Relaxed structures: Bi

The outermost plane of Bi on both faces of a (11-20) film of Bi was replaced by In, Sn or Sb. The film has 8 atoms in its cell. They relaxed, at the in-plane lattice that an earlier step gave it.

A (11-20) film of Bi, about 9 Å thick, with In for the outermost Bi, relaxed in PBEsol (GPAW):
8
Lattice="6.5095 0.004 0 -0.2087 4.6705 0 0 0 19.5554" pbc="T T F"
In 1.615 0.002 6.584
In 4.685 4.672 6.584
Bi 1.407 2.344 8.641
Bi 4.894 2.331 8.641
Bi 4.766 0.01 10.914
Bi 1.535 4.664 10.914
In 1.535 2.335 12.971
In 4.766 2.34 12.971
